Relaxed structures: Ba2Au

In Ba2Au, one Au atom in 9 was replaced by Ni, Ag or Cd. All runs used one cell of 27 atoms, in which the atoms and the lattice relaxed.

Ba2Au (P-3m1), relaxed in PBEsol:
{"group": "P-3m1", "cell": {"a": 4.68, "c": 7.44}, "sites": [["Au", "1a", 0, 0, 0], ["Ba", "2d", "1/3", "2/3", 0.2305]]}

Ba2Au (P-3m1), relaxed in HISS:
{"group": "P-3m1", "cell": {"a": 4.817, "c": 7.761}, "sites": [["Au", "1a", 0, 0, 0], ["Ba", "2d", "1/3", "2/3", 0.2286]]}

Ba2Au (P-3m1), relaxed in HSE06:
{"group": "P-3m1", "cell": {"a": 4.803, "c": 7.733}, "sites": [["Au", "1a", 0, 0, 0], ["Ba", "2d", "1/3", "2/3", 0.2284]]}

Ni substituting for Au in Ba2Au (P-3m1), 1 in 9, relaxed in r2SCAN:
{"group": "R-3m", "cell": {"a": 14.199, "c": 23.075}, "sites": [["Au", "6c", 0, 0, 0.3328], ["Au", "18f", 0, 0.3329, 0], ["Ba", "18h", 0.1057, 0.2114, 0.9257], ["Ba", "18h", 0.1107, 0.5554, 0.9228], ["Ba", "18h", 0.111, 0.5555, 0.257], ["Ni", "3a", 0, 0, 0]]}

Ni substituting for Au in Ba2Au (P-3m1), 1 in 9, relaxed in PBEsol:
{"group": "R-3m", "cell": {"a": 13.934, "c": 22.279}, "sites": [["Au", "6c", 0, 0, 0.3331], ["Au", "18f", 0, 0.3324, 0], ["Ba", "18h", 0.1054, 0.2107, 0.9248], ["Ba", "18h", 0.1106, 0.5553, 0.2561], ["Ba", "18h", 0.1107, 0.5554, 0.9223], ["Ni", "3a", 0, 0, 0]]}

Ni substituting for Au in Ba2Au (P-3m1), 1 in 9, relaxed in HISS:
{"group": "R-3m", "cell": {"a": 14.348, "c": 23.226}, "sites": [["Au", "6c", 0, 0, 0.3328], ["Au", "18f", 0, 0.3327, 0], ["Ba", "18h", 0.1056, 0.2112, 0.9257], ["Ba", "18h", 0.1107, 0.5553, 0.9227], ["Ba", "18h", 0.1111, 0.5555, 0.2569], ["Ni", "3a", 0, 0, 0]]}

Ni substituting for Au in Ba2Au (P-3m1), 1 in 9, relaxed in HSE06:
{"group": "R-3m", "cell": {"a": 14.308, "c": 23.148}, "sites": [["Au", "6c", 0, 0, 0.3329], ["Au", "18f", 0, 0.3328, 0], ["Ba", "18h", 0.1055, 0.2111, 0.9257], ["Ba", "18h", 0.1107, 0.5554, 0.9228], ["Ba", "18h", 0.111, 0.5555, 0.2569], ["Ni", "3a", 0, 0, 0]]}

Ag substituting for Au in Ba2Au (P-3m1), 1 in 9, relaxed in r2SCAN:
{"group": "R-3m", "cell": {"a": 14.32, "c": 23.133}, "sites": [["Ag", "3a", 0, 0, 0], ["Au", "6c", 0, 0, 0.3334], ["Au", "18f", 0, 0.3334, 0], ["Ba", "18h", 0.1072, 0.5536, 0.5896], ["Ba", "18h", 0.1111, 0.5555, 0.2571], ["Ba", "18h", 0.1111, 0.2222, 0.2573]]}

Ag substituting for Au in Ba2Au (P-3m1), 1 in 9, relaxed in PBEsol:
{"group": "R-3m", "cell": {"a": 14.056, "c": 22.353}, "sites": [["Ag", "3a", 0, 0, 0], ["Au", "6c", 0, 0, 0.3334], ["Au", "18f", 0, 0.3334, 0], ["Ba", "18h", 0.1075, 0.5537, 0.589], ["Ba", "18h", 0.1111, 0.5555, 0.2565], ["Ba", "18h", 0.1111, 0.2222, 0.2566]]}

Ag substituting for Au in Ba2Au (P-3m1), 1 in 9, relaxed in HISS:
{"group": "R-3m", "cell": {"a": 14.481, "c": 23.332}, "sites": [["Ag", "3a", 0, 0, 0], ["Au", "6c", 0, 0, 0.3333], ["Au", "18f", 0, 0.3335, 0], ["Ba", "18h", 0.106, 0.553, 0.5894], ["Ba", "18h", 0.1111, 0.2221, 0.5904], ["Ba", "18h", 0.1111, 0.2222, 0.2573]]}

Ag substituting for Au in Ba2Au (P-3m1), 1 in 9, relaxed in HSE06:
{"group": "R-3m", "cell": {"a": 14.438, "c": 23.249}, "sites": [["Ag", "3a", 0, 0, 0], ["Au", "6c", 0, 0, 0.3332], ["Au", "18f", 0, 0.3335, 0], ["Ba", "18h", 0.1062, 0.5531, 0.5895], ["Ba", "18h", 0.111, 0.2221, 0.5905], ["Ba", "18h", 0.1111, 0.5555, 0.924]]}

Cd substituting for Au in Ba2Au (P-3m1), 1 in 9, relaxed in r2SCAN:
{"group": "R-3m", "cell": {"a": 14.401, "c": 23.151}, "sites": [["Au", "6c", 0, 0, 0.3339], ["Au", "18f", 0, 0.3344, 0], ["Ba", "18h", 0.1004, 0.5502, 0.5886], ["Ba", "18h", 0.1109, 0.2219, 0.2582], ["Ba", "18h", 0.1109, 0.2219, 0.5903], ["Cd", "3a", 0, 0, 0]]}

Cd substituting for Au in Ba2Au (P-3m1), 1 in 9, relaxed in PBEsol:
{"group": "R-3m", "cell": {"a": 14.132, "c": 22.352}, "sites": [["Au", "6c", 0, 0, 0.3336], ["Au", "18f", 0, 0.3346, 0], ["Ba", "18h", 0.0996, 0.5498, 0.588], ["Ba", "18h", 0.1108, 0.2216, 0.5898], ["Ba", "18h", 0.1109, 0.2218, 0.2572], ["Cd", "3a", 0, 0, 0]]}

Cd substituting for Au in Ba2Au (P-3m1), 1 in 9, relaxed in HISS:
{"group": "R-3m", "cell": {"a": 14.561, "c": 23.366}, "sites": [["Au", "6c", 0, 0, 0.3339], ["Au", "18f", 0, 0.3341, 0], ["Ba", "18h", 0.1, 0.55, 0.5886], ["Ba", "18h", 0.1109, 0.2218, 0.2583], ["Ba", "18h", 0.111, 0.222, 0.5903], ["Cd", "3a", 0, 0, 0]]}

Cd substituting for Au in Ba2Au (P-3m1), 1 in 9, relaxed in HSE06:
{"group": "R-3m", "cell": {"a": 14.519, "c": 23.284}, "sites": [["Au", "6c", 0, 0, 0.3338], ["Au", "18f", 0, 0.3342, 0], ["Ba", "18h", 0.0999, 0.5499, 0.5887], ["Ba", "18h", 0.1109, 0.2218, 0.2583], ["Ba", "18h", 0.1109, 0.2219, 0.5904], ["Cd", "3a", 0, 0, 0]]}
